Relaxed structures: TaVMoO8

A uniaxial stress strained TaVMoO8 along [001]. Positive strain is tensile. Indices refer to the conventional cell of the ordered crystal (Cm). The atoms and the rest of the lattice relaxed, so that the only stress is the imposed one.

TaVMoO8 (Cm), -2% uniaxial strain along [001], relaxed in r2SCAN:
{"group": "Cm", "cell": {"a": 20.004, "b": 3.744, "c": 3.878, "beta": 90.4}, "sites": [["Mo", "2a", 0.0252, 0, 0.9246], ["O", "2a", 0.0289, 0, 0.4831], ["O", "2a", 0.0314, 0.5, 0.9886], ["O", "2a", 0.1242, 0, 0.9986], ["O", "2a", 0.2123, 0, 0.4901], ["O", "2a", 0.2316, 0.5, 0.9983], ["O", "2a", 0.3114, 0, 0.9878], ["O", "2a", 0.3437, 0.5, 0.4781], ["O", "2a", 0.4351, 0.5, 0.9823], ["Ta", "2a", 0.3353, 0.5, 0.9547], ["V", "2a", 0.2077, 0, 0.0789]]}

TaVMoO8 (Cm), -2% uniaxial strain along [001], relaxed in PBEsol:
{"group": "Cm", "cell": {"a": 20.047, "b": 3.746, "c": 3.841, "beta": 90.44}, "sites": [["Mo", "2a", 0.0249, 0, 0.9293], ["O", "2a", 0.0291, 0, 0.4792], ["O", "2a", 0.0312, 0.5, 0.9863], ["O", "2a", 0.1241, 0, 0.9961], ["O", "2a", 0.2123, 0, 0.491], ["O", "2a", 0.2317, 0.5, 0.9974], ["O", "2a", 0.3108, 0, 0.9849], ["O", "2a", 0.3453, 0.5, 0.479], ["O", "2a", 0.435, 0.5, 0.98], ["Ta", "2a", 0.3348, 0.5, 0.9688], ["V", "2a", 0.2074, 0, 0.0731]]}

TaVMoO8 (Cm), -1% uniaxial strain along [001], relaxed in r2SCAN:
{"group": "Cm", "cell": {"a": 19.927, "b": 3.739, "c": 3.918, "beta": 90.37}, "sites": [["Mo", "2a", 0.0259, 0, 0.9214], ["O", "2a", 0.0288, 0, 0.4851], ["O", "2a", 0.0314, 0.5, 0.9885], ["O", "2a", 0.1242, 0, 0.9994], ["O", "2a", 0.212, 0, 0.4898], ["O", "2a", 0.2315, 0.5, 0.0004], ["O", "2a", 0.3114, 0, 0.9893], ["O", "2a", 0.3424, 0.5, 0.478], ["O", "2a", 0.435, 0.5, 0.9837], ["Ta", "2a", 0.3358, 0.5, 0.9459], ["V", "2a", 0.2083, 0, 0.0836]]}

TaVMoO8 (Cm), -1% uniaxial strain along [001], relaxed in PBEsol:
{"group": "Cm", "cell": {"a": 19.97, "b": 3.741, "c": 3.88, "beta": 90.41}, "sites": [["Mo", "2a", 0.0257, 0, 0.9257], ["O", "2a", 0.0289, 0, 0.4813], ["O", "2a", 0.0313, 0.5, 0.9865], ["O", "2a", 0.1241, 0, 0.9975], ["O", "2a", 0.2121, 0, 0.4913], ["O", "2a", 0.2315, 0.5, 0.9996], ["O", "2a", 0.3109, 0, 0.9871], ["O", "2a", 0.3438, 0.5, 0.478], ["O", "2a", 0.435, 0.5, 0.9816], ["Ta", "2a", 0.3355, 0.5, 0.9578], ["V", "2a", 0.208, 0, 0.0786]]}

TaVMoO8 (Cm), +1% uniaxial strain along [001], relaxed in r2SCAN:
{"group": "Cm", "cell": {"a": 19.808, "b": 3.731, "c": 3.997, "beta": 90.35}, "sites": [["Mo", "2a", 0.4732, 0.5, 0.0841], ["O", "2a", 0.0651, 0, 0.0147], ["O", "2a", 0.1591, 0, 0.5206], ["O", "2a", 0.1884, 0.5, 0.0085], ["O", "2a", 0.2687, 0, 0.9966], ["O", "2a", 0.2885, 0.5, 0.5122], ["O", "2a", 0.3757, 0.5, 0.9997], ["O", "2a", 0.4686, 0, 0.0117], ["O", "2a", 0.4713, 0.5, 0.5103], ["Ta", "2a", 0.1636, 0, 0.0674], ["V", "2a", 0.2909, 0.5, 0.9091]]}

TaVMoO8 (Cm), +1% uniaxial strain along [001], relaxed in PBEsol:
{"group": "Cm", "cell": {"a": 19.839, "b": 3.732, "c": 3.959, "beta": 90.38}, "sites": [["Mo", "2a", 0.0267, 0, 0.92], ["O", "2a", 0.0287, 0, 0.4861], ["O", "2a", 0.0313, 0.5, 0.9869], ["O", "2a", 0.1242, 0, 0.9993], ["O", "2a", 0.2116, 0, 0.4902], ["O", "2a", 0.2313, 0.5, 0.0032], ["O", "2a", 0.3111, 0, 0.99], ["O", "2a", 0.3416, 0.5, 0.4778], ["O", "2a", 0.4349, 0.5, 0.9839], ["Ta", "2a", 0.3363, 0.5, 0.9404], ["V", "2a", 0.209, 0, 0.0873]]}

TaVMoO8 (Cm), +2% uniaxial strain along [001], relaxed in r2SCAN:
{"group": "Cm", "cell": {"a": 19.757, "b": 3.727, "c": 4.036, "beta": 90.34}, "sites": [["Mo", "2a", 0.0271, 0, 0.9135], ["O", "2a", 0.0287, 0, 0.492], ["O", "2a", 0.0313, 0.5, 0.9881], ["O", "2a", 0.1243, 0, 0.0006], ["O", "2a", 0.2113, 0, 0.4864], ["O", "2a", 0.2312, 0.5, 0.0046], ["O", "2a", 0.3117, 0, 0.9922], ["O", "2a", 0.3404, 0.5, 0.4807], ["O", "2a", 0.4348, 0.5, 0.9857], ["Ta", "2a", 0.3365, 0.5, 0.9274], ["V", "2a", 0.2094, 0, 0.0939]]}

TaVMoO8 (Cm), +2% uniaxial strain along [001], relaxed in PBEsol:
{"group": "Cm", "cell": {"a": 19.786, "b": 3.729, "c": 3.998, "beta": 90.37}, "sites": [["Mo", "2a", 0.027, 0, 0.9173], ["O", "2a", 0.0287, 0, 0.4886], ["O", "2a", 0.0313, 0.5, 0.987], ["O", "2a", 0.1242, 0, 0.9998], ["O", "2a", 0.2114, 0, 0.4889], ["O", "2a", 0.2312, 0.5, 0.0045], ["O", "2a", 0.3112, 0, 0.991], ["O", "2a", 0.3409, 0.5, 0.4786], ["O", "2a", 0.4348, 0.5, 0.9846], ["Ta", "2a", 0.3365, 0.5, 0.934], ["V", "2a", 0.2094, 0, 0.0906]]}

TaVMoO8 (Cm), +2% uniaxial strain along [001], other dimensions held, relaxed in r2SCAN:
{"group": "Cm", "cell": {"a": 19.863, "b": 3.735, "c": 4.036, "beta": 90.37}, "sites": [["Mo", "2a", 0.0267, 0, 0.916], ["O", "2a", 0.0286, 0, 0.4944], ["O", "2a", 0.0313, 0.5, 0.9897], ["O", "2a", 0.1243, 0, 0.0001], ["O", "2a", 0.2114, 0, 0.4834], ["O", "2a", 0.2316, 0.5, 0.0026], ["O", "2a", 0.3118, 0, 0.9916], ["O", "2a", 0.3406, 0.5, 0.482], ["O", "2a", 0.4349, 0.5, 0.9855], ["Ta", "2a", 0.3365, 0.5, 0.9291], ["V", "2a", 0.2091, 0, 0.0907]]}

TaVMoO8 (Cm), +2% uniaxial strain along [001], other dimensions held, relaxed in PBEsol:
{"group": "Cm", "cell": {"a": 19.899, "b": 3.737, "c": 3.998, "beta": 90.4}, "sites": [["Mo", "2a", 0.0267, 0, 0.92], ["O", "2a", 0.0286, 0, 0.4911], ["O", "2a", 0.0313, 0.5, 0.9888], ["O", "2a", 0.1242, 0, 0.9992], ["O", "2a", 0.2115, 0, 0.4857], ["O", "2a", 0.2316, 0.5, 0.0024], ["O", "2a", 0.3113, 0, 0.9903], ["O", "2a", 0.3412, 0.5, 0.48], ["O", "2a", 0.4349, 0.5, 0.9844], ["Ta", "2a", 0.3364, 0.5, 0.936], ["V", "2a", 0.2091, 0, 0.0872]]}
